Relaxed structures: Si2N2O

Biaxial strain was applied to Si2N2O in the (001) plane. Positive strain is tensile. The atoms and the rest of the lattice relaxed, so that the only stress is the imposed one.

Si2N2O (Cmc21), -2.4% biaxial strain in the (001) plane, relaxed in PBEsol (VASP):
{"group": "Cmc2_1", "cell": {"a": 8.716, "b": 5.388, "c": 4.888}, "sites": [["N", "8b", 0.2095, 0.1265, 0.8815], ["O", "4a", 0, 0.2399, 0.2899], ["Si", "8b", 0.1755, 0.1554, 0.2272]]}

Si2N2O (Cmc21), -1.2% biaxial strain in the (001) plane, relaxed in PBEsol (VASP):
{"group": "Cmc2_1", "cell": {"a": 8.824, "b": 5.455, "c": 4.879}, "sites": [["N", "8b", 0.2142, 0.1251, 0.8828], ["O", "4a", 0, 0.2252, 0.2855], ["Si", "8b", 0.1762, 0.1529, 0.2281]]}

Si2N2O (Cmc21), +1.2% biaxial strain in the (001) plane, relaxed in PBEsol (VASP):
{"group": "Cmc2_1", "cell": {"a": 9.038, "b": 5.587, "c": 4.849}, "sites": [["N", "8b", 0.2217, 0.123, 0.1154], ["O", "4a", 0, 0.1999, 0.7221], ["Si", "8b", 0.177, 0.1493, 0.7699]]}

Si2N2O (Cmc21), +2.4% biaxial strain in the (001) plane, relaxed in PBEsol (VASP):
{"group": "Cmc2_1", "cell": {"a": 9.145, "b": 5.653, "c": 4.826}, "sites": [["N", "8b", 0.2236, 0.1226, 0.8846], ["O", "4a", 0, 0.1919, 0.276], ["Si", "8b", 0.1768, 0.1484, 0.2311]]}

Si2N2O (Cmc21), +2.4% biaxial strain in the (001) plane, other dimensions held, relaxed in PBEsol (VASP):
{"group": "Cmc2_1", "cell": {"a": 9.145, "b": 5.653, "c": 4.868}, "sites": [["N", "8b", 0.2247, 0.1223, 0.8864], ["O", "4a", 0, 0.1892, 0.2726], ["Si", "8b", 0.1773, 0.1476, 0.231]]}
